Computed properties of NaAcPb2S4 (I4/mmm)

The starting structure is a calculated one from the Alexandria database (agm004828377).

How was it computed?
We optimised the atoms and lattice with plane-wave r2SCAN in our DFT code, keeping the symmetry. We then ran the hybrid HSE06 (VASP) on the result. For comparison we relaxed it with PBEsol (our DFT code).

Computing times, on virtual CPUs of a shared AMD EPYC server
Method | k-points | One run
r2SCAN (our DFT code) | 6×6×6 | 75 s on 1 CPU
PBEsol (our DFT code) | 6×6×6 | 47 s on 1 CPU
r2SCAN+rVV10 (VASP) | 6×6×6 | not given
mTASK (VASP) | 6×6×6 | not given
B3PW91 (VASP) | 4×4×4 | not given
HSE06 (VASP) | 4×4×4 | not given
One run is the wall time to compute the 8-atom cell from scratch, at fixed geometry with those k-points, plus any analysis of its bands, orbitals and charges, which differs between methods.

Spin-orbit coupling is left out of the properties listed below, though the crystal holds Ac and Pb. The formation energy's elemental references include the S8 molecule.

Where are the atoms?
The crystal is tetragonal (I4/mmm). Its primitive cell in fractional coordinates:
a, b, c = 7.344, 7.344, 7.344 Å; α, β, γ = 131.95°, 131.95°, 70.3°
Na 0 0 0
S 0.5 0 0.5
S 0 0.5 0.5
S 0.2515 0.2515 0
S 0.7485 0.7485 0
Pb 0.75 0.25 0.5
Pb 0.25 0.75 0.5
Ac 0.5 0.5 0

What does the calculation predict?
Property | r2SCAN | HSE06 | PBEsol
Band gap (eV) | 1.22 | 1.44 | 0.77
Formation energy (eV/atom) | −1.424 | n/a | −1.215
Volume per atom (Å³) | 26.83 | n/a | 25.93
Bulk modulus (GPa) | n/a | n/a | 54
Harmonic-mean electron mass (m_e) | 0.189 | n/a | 0.157
Harmonic-mean hole mass (m_e) | 0.17 | n/a | 0.13

In r2SCAN the gap is direct; the valence edge is mainly S p and Pb s; the conduction edge is mainly Pb p. mTASK in the program VASP disagrees on the band gap, giving 2.01 eV. The hybrid B3PW91 in the program VASP disagrees on the band gap, giving 1.87 eV.

What is known of its stability?
At 0 K, r2SCAN finds a vibration that is very soft or unstable, though PBEsol finds no imaginary vibration at the zone centre.